Hexagonal Hf2Ni3Si from first principles

The starting structure is Materials Project mp-1224364.

Method
VASP relaxed the atoms and the lattice in PBE, with PBE PAW potentials (Si, Ni_pv, Hf_pv), a 520 eV cutoff, Gaussian smearing of 0.1 eV and 6×6×4 k-points along the computed cell's own vectors. The spins are collinear and spin–orbit coupling is left out, so no moment has an orbital part. An atom's moment is the part within a sphere round it, so the atoms' moments needn't add up to the cell's.

Computing times, on virtual CPUs of a shared server
Method | k-points | Work | Runs | Total CPU time
PBE (VASP) | 6×6×4 | 1 cell of 12 atoms, relaxed | 8 | 3.6 h
A total includes any relaxation, mostly from another method's geometry, and further runs for band edges, spin states, other properties or references, whose cells and meshes can differ.

The PBE formation energy is against the pure elements, each relaxed by the same method, and has no fitted corrections. In a test on known compounds, such values lay typically 0.05 eV per atom from measured enthalpies, and over 0.18 in one case of ten. It doesn't show whether the crystal is stable against other compounds.

Results
Net spin moment of the 12-atom cell: PBE gives 0.00 μB
Formation energy: PBE gives −0.656 eV/atom
Volume: PBE gives 13.91 Å³ per atom

In PBE the state given has no atom with a moment of 0.1 μB or more, and no gap or one of under 0.1 eV. Its spins started with sizes of 1.5 μB on Ni. The crystal was first relaxed from a start with parallel spins, and two other patterns of signs were then tried at that geometry. Both ended with much the same moments as the first. An order that wasn't tried may lie lower. The relaxation kept the symmetry of the atoms and their starting spins. Any distortions of under 0.02 Å were then averaged out.

Structure
The crystal is hexagonal, P63/mmc (No. 194), with a = 4.981 Å, c = 7.771 Å. These and the sites are of the conventional cell, and the computed one has 12 atoms.

Element | Site | Position | Spin moment in PBE (μB)
Si | 2a | 0, 0, 0 | 0.00
Ni | 6h | 0.3356, 0.1678, 1/4 | 0.00
Hf | 4f | 1/3, 2/3, 0.0529 | 0.00